Relaxed structures: KBaVF6

One point defect at a time was put into KBaVF6: F vacancy (site 1 of 2); F vacancy (site 2 of 2); Li interstitial. The perfect cell has 27 atoms. Its lattice was held, and the atoms relaxed.

KBaVF6 (P3m1), spin-polarized, relaxed in r2SCAN:
{"group": "P3m1", "cell": {"a": 5.716, "c": 4.538}, "sites": [["Ba", "1b", "1/3", "2/3", 0.5579], ["F", "3d", 0.0025, 0.5012, 0.0437], ["F", "3d", 0.342, 0.171, 0.5038], ["K", "1a", 0, 0, 0.9999], ["V", "1c", "2/3", "1/3", 0.2646]]}

KBaVF6 (P3m1), spin-polarized, relaxed in PBEsol:
{"group": "P3m1", "cell": {"a": 5.675, "c": 4.533}, "sites": [["Ba", "1b", "1/3", "2/3", 0.5561], ["F", "3d", 0.003, 0.5015, 0.0426], ["F", "3d", 0.3418, 0.1709, 0.5047], ["K", "1a", 0, 0, 0.002], ["V", "1c", "2/3", "1/3", 0.2649]]}

A neutral F vacancy (site 1 of 2) in KBaVF6 (P3m1), 27-atom cell, spin-polarized, relaxed in r2SCAN:
26
Lattice="5.7165 0 4.538 -2.8582 4.9506 4.538 -2.8582 -4.9506 4.538" pbc="T T T"
F 1.296 0.959 2.53
F -1.319 2.465 4.233
F 2.937 -0.098 4.341
F -1.394 -2.532 4.44
K -2.838 4.923 4.519
K -0.1 -0.088 4.597
Ba 2.932 -1.665 6.55
Ba -2.929 -1.615 6.463
F 1.422 0.926 6.622
Ba -0.09 3.349 6.637
F 4.238 0.818 6.673
F -4.252 0.817 6.827
F -1.45 0.902 6.763
F -2.869 3.27 6.835
F -0.262 -1.604 7.084
V 2.87 1.66 7.752
V 0.07 -3.334 7.915
V -2.83 1.613 7.919
F 1.576 -2.478 8.825
F 2.851 -0.012 8.789
F 1.465 2.487 8.826
F -2.745 -0.135 8.89
F -1.403 2.496 8.945
K 0.056 0.136 9.075
F -0.051 -1.704 11.129
F -1.455 0.815 11.283

A neutral F vacancy (site 1 of 2) in KBaVF6 (P3m1), 27-atom cell, spin-polarized, relaxed in PBEsol:
26
Lattice="5.675 0 4.5331 -2.8375 4.9147 4.5331 -2.8375 -4.9147 4.5331" pbc="T T T"
F 0.01 -1.658 2.316
F 1.268 0.972 2.512
F -1.293 2.435 4.22
F 2.909 -0.079 4.291
F -1.397 -2.504 4.446
K -0.085 -0.079 4.601
Ba -2.958 -1.594 6.443
Ba 2.971 -1.639 6.542
F 4.207 0.805 6.635
F 1.405 0.889 6.638
Ba -0.077 3.289 6.642
F -4.212 0.818 6.819
F -1.425 0.907 6.777
F -0.365 -1.594 7.109
V 2.856 1.637 7.74
V 0.061 -3.306 7.837
V -2.802 1.606 7.936
F 1.542 -2.435 8.748
F 2.859 -0.021 8.788
F 1.462 2.473 8.822
F -2.737 -0.13 8.91
K -5.637 -0.025 9.022
F -1.383 2.484 8.983
K 0.045 0.129 9.063
F -0.059 -1.701 11.107
F -1.405 0.771 11.313

A neutral F vacancy (site 2 of 2) in KBaVF6 (P3m1), 27-atom cell, spin-polarized, relaxed in r2SCAN:
26
Lattice="5.7165 0 4.538 -2.8582 4.9506 4.538 -2.8582 -4.9506 4.538" pbc="T T T"
K 0.104 -0.014 0.104
F 1.424 0.805 2.311
F 3.141 -0.092 4.153
F -1.466 2.531 4.308
F -1.413 -2.409 4.424
K -0.046 -0.006 4.526
Ba -2.865 -1.629 6.543
Ba 2.952 -1.546 6.514
Ba -0.089 3.174 6.547
F 1.466 0.835 6.676
F 4.249 0.901 6.724
F -0.012 -1.654 6.818
F -1.515 0.827 6.821
F -2.872 3.255 6.829
V 2.825 1.681 7.818
V -0.056 -3.268 7.947
V -2.882 1.648 7.962
F 1.621 -2.604 8.699
F -1.563 -2.408 8.848
F 2.846 -0.008 8.833
F 1.374 2.398 8.877
K 0.049 -0.035 8.982
F -1.389 2.45 8.984
F -2.808 0.03 9.05
F -0.108 -1.605 11.283
F 1.357 0.849 11.436

A neutral F vacancy (site 2 of 2) in KBaVF6 (P3m1), 27-atom cell, spin-polarized, relaxed in PBEsol:
26
Lattice="5.675 0 4.5331 -2.8375 4.9147 4.5331 -2.8375 -4.9147 4.5331" pbc="T T T"
F 1.419 0.795 2.344
F 3.155 -0.083 4.131
F -1.455 2.512 4.3
F -1.406 -2.387 4.449
K -0.068 -0.01 4.514
K -2.712 4.896 4.633
Ba -2.861 -1.604 6.548
Ba 2.941 -1.536 6.512
Ba -0.085 3.141 6.543
F 1.448 0.822 6.641
F 4.226 0.889 6.701
F -0.019 -1.652 6.844
F -1.501 0.82 6.821
F -2.862 3.238 6.822
V 2.8 1.664 7.791
V -0.049 -3.252 7.951
V -2.859 1.644 7.966
F 1.616 -2.614 8.672
F -1.563 -2.386 8.797
F 2.811 -0.023 8.813
F 1.355 2.38 8.857
K 0.036 -0.014 8.976
F -1.374 2.462 8.982
F -2.778 0.036 9.069
F -0.107 -1.594 11.245
F 1.347 0.846 11.434

A neutral Li interstitial in KBaVF6 (P3m1), 27-atom cell, spin-polarized, relaxed in r2SCAN:
{"group": "R3", "cell": {"a": 9.901, "c": 13.614}, "sites": [["Ba", "9b", 0.0007, 0.6637, 0.183], ["F", "9b", 0.0028, 0.844, 0.3456], ["F", "9b", 0.0037, 0.8243, 0.0089], ["F", "9b", 0.0038, 0.1647, 0.8346], ["F", "9b", 0.1559, 0.0033, 0.1685], ["F", "9b", 0.1618, 0.4931, 0.176], ["F", "9b", 0.1665, 0.6712, 0.3483], ["K", "9b", 0.0012, 0.3336, 0.6693], ["Li", "3a", 0, 0, 0.2572], ["V", "3a", 0, 0, 0.0721], ["V", "3a", 0, 0, 0.4393], ["V", "3a", 0, 0, 0.7546]]}

A neutral Li interstitial in KBaVF6 (P3m1), 27-atom cell, spin-polarized, relaxed in PBEsol:
{"group": "R3", "cell": {"a": 9.829, "c": 13.599}, "sites": [["Ba", "9b", 0.0068, 0.6712, 0.1824], ["F", "9b", 0.0026, 0.1657, 0.5009], ["F", "9b", 0.003, 0.8435, 0.0136], ["F", "9b", 0.0052, 0.8264, 0.6755], ["F", "9b", 0.1567, 0.0042, 0.8353], ["F", "9b", 0.1633, 0.4935, 0.8424], ["F", "9b", 0.1634, 0.6699, 0.014], ["K", "9b", 0.0012, 0.3361, 0.003], ["Li", "3a", 0, 0, 0.9247], ["V", "3a", 0, 0, 0.1058], ["V", "3a", 0, 0, 0.4203], ["V", "3a", 0, 0, 0.7402]]}
